Relaxed structures: IrRhZnGa

In IrRhZnGa, every Ga atom was replaced by Al, Si or Sn. Each began in the structure of IrRhZnGa, and the atoms and the lattice relaxed within its symmetry.

IrRhZnGa (F-43m), relaxed in AM05 (VASP):
{"group": "F-43m", "cell": {"a": 5.972}, "sites": [["Ga", "4d", 0.25, 0.25, 0.75], ["Ir", "4b", 0, 0, 0.5], ["Rh", "4a", 0, 0, 0], ["Zn", "4c", 0.25, 0.25, 0.25]]}

IrRhZnGa (F-43m), relaxed in r2SCAN-L (VASP):
{"group": "F-43m", "cell": {"a": 6.037}, "sites": [["Ga", "4d", 0.25, 0.25, 0.75], ["Ir", "4b", 0, 0, 0.5], ["Rh", "4a", 0, 0, 0], ["Zn", "4c", 0.25, 0.25, 0.25]]}

IrRhZnGa (F-43m), relaxed in r2SCAN+rVV10+SOC (our DFT code):
{"group": "F-43m", "cell": {"a": 5.978}, "sites": [["Ga", "4d", 0.25, 0.25, 0.75], ["Ir", "4b", 0, 0, 0.5], ["Rh", "4a", 0, 0, 0], ["Zn", "4c", 0.25, 0.25, 0.25]]}

IrRhZnGa (F-43m), relaxed in vdW-DF-C09 (SIESTA):
{"group": "F-43m", "cell": {"a": 6.005}, "sites": [["Ga", "4d", 0.25, 0.25, 0.75], ["Ir", "4b", 0, 0, 0.5], ["Rh", "4a", 0, 0, 0], ["Zn", "4c", 0.25, 0.25, 0.25]]}

IrRhZnAl (F-43m), relaxed in AM05 (VASP):
{"group": "F-43m", "cell": {"a": 5.954}, "sites": [["Al", "4d", 0.25, 0.25, 0.75], ["Ir", "4b", 0, 0, 0.5], ["Rh", "4a", 0, 0, 0], ["Zn", "4c", 0.25, 0.25, 0.25]]}

IrRhZnAl (F-43m), relaxed in r2SCAN-L (VASP):
{"group": "F-43m", "cell": {"a": 6.01}, "sites": [["Al", "4d", 0.25, 0.25, 0.75], ["Ir", "4b", 0, 0, 0.5], ["Rh", "4a", 0, 0, 0], ["Zn", "4c", 0.25, 0.25, 0.25]]}

IrRhZnAl (F-43m), relaxed in r2SCAN+rVV10+SOC (our DFT code):
{"group": "F-43m", "cell": {"a": 5.958}, "sites": [["Al", "4d", 0.25, 0.25, 0.75], ["Ir", "4b", 0, 0, 0.5], ["Rh", "4a", 0, 0, 0], ["Zn", "4c", 0.25, 0.25, 0.25]]}

IrRhZnSi (F-43m), relaxed in AM05 (VASP):
{"group": "F-43m", "cell": {"a": 5.896}, "sites": [["Ir", "4b", 0, 0, 0.5], ["Rh", "4a", 0, 0, 0], ["Si", "4d", 0.25, 0.25, 0.75], ["Zn", "4c", 0.25, 0.25, 0.25]]}

IrRhZnSi (F-43m), relaxed in r2SCAN-L (VASP):
{"group": "F-43m", "cell": {"a": 5.961}, "sites": [["Ir", "4b", 0, 0, 0.5], ["Rh", "4a", 0, 0, 0], ["Si", "4d", 0.25, 0.25, 0.75], ["Zn", "4c", 0.25, 0.25, 0.25]]}

IrRhZnSi (F-43m), relaxed in r2SCAN+rVV10+SOC (our DFT code):
{"group": "F-43m", "cell": {"a": 5.902}, "sites": [["Ir", "4b", 0, 0, 0.5], ["Rh", "4a", 0, 0, 0], ["Si", "4d", 0.25, 0.25, 0.75], ["Zn", "4c", 0.25, 0.25, 0.25]]}

IrRhZnSi (F-43m), relaxed in HSE06 (our DFT code):
{"group": "F-43m", "cell": {"a": 5.909}, "sites": [["Ir", "4b", 0, 0, 0.5], ["Rh", "4a", 0, 0, 0], ["Si", "4d", 0.25, 0.25, 0.75], ["Zn", "4c", 0.25, 0.25, 0.25]]}

IrRhZnSi (F-43m), relaxed in vdW-DF-C09 (SIESTA):
{"group": "F-43m", "cell": {"a": 5.937}, "sites": [["Ir", "4b", 0, 0, 0.5], ["Rh", "4a", 0, 0, 0], ["Si", "4d", 0.25, 0.25, 0.75], ["Zn", "4c", 0.25, 0.25, 0.25]]}

IrRhZnSn (F-43m), relaxed in AM05 (VASP):
{"group": "F-43m", "cell": {"a": 6.2}, "sites": [["Ir", "4b", 0, 0, 0.5], ["Rh", "4a", 0, 0, 0], ["Sn", "4d", 0.25, 0.25, 0.75], ["Zn", "4c", 0.25, 0.25, 0.25]]}

IrRhZnSn (F-43m), relaxed in r2SCAN-L (VASP):
{"group": "F-43m", "cell": {"a": 6.276}, "sites": [["Ir", "4b", 0, 0, 0.5], ["Rh", "4a", 0, 0, 0], ["Sn", "4d", 0.25, 0.25, 0.75], ["Zn", "4c", 0.25, 0.25, 0.25]]}

IrRhZnSn (F-43m), relaxed in r2SCAN+rVV10+SOC (our DFT code):
{"group": "F-43m", "cell": {"a": 6.209}, "sites": [["Ir", "4b", 0, 0, 0.5], ["Rh", "4a", 0, 0, 0], ["Sn", "4d", 0.25, 0.25, 0.75], ["Zn", "4c", 0.25, 0.25, 0.25]]}

IrRhZnSn (F-43m), relaxed in HSE06 (our DFT code):
{"group": "F-43m", "cell": {"a": 6.219}, "sites": [["Ir", "4b", 0, 0, 0.5], ["Rh", "4a", 0, 0, 0], ["Sn", "4d", 0.25, 0.25, 0.75], ["Zn", "4c", 0.25, 0.25, 0.25]]}

IrRhZnSn (F-43m), held on the lattice of IrRhZnGa, relaxed in r2SCAN (our DFT code):
{"group": "F-43m", "cell": {"a": 5.997}, "sites": [["Ir", "4b", 0, 0, 0.5], ["Rh", "4a", 0, 0, 0], ["Sn", "4d", 0.25, 0.25, 0.75], ["Zn", "4c", 0.25, 0.25, 0.25]]}

IrRhZnSn (F-43m), held on the lattice of IrRhZnGa, relaxed in PBEsol (our DFT code):
{"group": "F-43m", "cell": {"a": 5.978}, "sites": [["Ir", "4b", 0, 0, 0.5], ["Rh", "4a", 0, 0, 0], ["Sn", "4d", 0.25, 0.25, 0.75], ["Zn", "4c", 0.25, 0.25, 0.25]]}

IrRhZnSn (F-43m), held on the lattice of IrRhZnGa, relaxed in AM05 (VASP):
{"group": "F-43m", "cell": {"a": 5.971}, "sites": [["Ir", "4b", 0, 0, 0.5], ["Rh", "4a", 0, 0, 0], ["Sn", "4d", 0.25, 0.25, 0.75], ["Zn", "4c", 0.25, 0.25, 0.25]]}

IrRhZnSn (F-43m), held on the lattice of IrRhZnGa, relaxed in r2SCAN-L (VASP):
{"group": "F-43m", "cell": {"a": 6.037}, "sites": [["Ir", "4b", 0, 0, 0.5], ["Rh", "4a", 0, 0, 0], ["Sn", "4d", 0.25, 0.25, 0.75], ["Zn", "4c", 0.25, 0.25, 0.25]]}

IrRhZnSn (F-43m), held on the lattice of IrRhZnGa, relaxed in r2SCAN+rVV10+SOC (our DFT code):
{"group": "F-43m", "cell": {"a": 5.978}, "sites": [["Ir", "4b", 0, 0, 0.5], ["Rh", "4a", 0, 0, 0], ["Sn", "4d", 0.25, 0.25, 0.75], ["Zn", "4c", 0.25, 0.25, 0.25]]}

IrRhZnSn (F-43m), held on the lattice of IrRhZnGa, relaxed in HSE06 (our DFT code):
{"group": "F-43m", "cell": {"a": 5.996}, "sites": [["Ir", "4b", 0, 0, 0.5], ["Rh", "4a", 0, 0, 0], ["Sn", "4d", 0.25, 0.25, 0.75], ["Zn", "4c", 0.25, 0.25, 0.25]]}
